Relaxed structures: K4BiSbO5

In K4BiSbO5, every Sb atom was replaced by P or As. Each began in the structure of K4BiSbO5, and the atoms and the lattice relaxed within its symmetry.

K4BiSbO5 (Amm2), relaxed in PBE (GPAW):
{"group": "Amm2", "cell": {"a": 6.504, "b": 4.048, "c": 18.976}, "sites": [["Bi", "2b", 0.5, 0, 0.586], ["K", "2a", 0, 0, 0.1033], ["K", "2a", 0, 0, 0.7637], ["K", "2b", 0.5, 0, 0.2366], ["K", "2b", 0.5, 0, 0.8987], ["O", "2b", 0.5, 0, 0.0405], ["O", "4c", 0.2263, 0, 0.3478], ["O", "4c", 0.2637, 0, 0.6581], ["Sb", "2a", 0, 0, 0.4137]]}
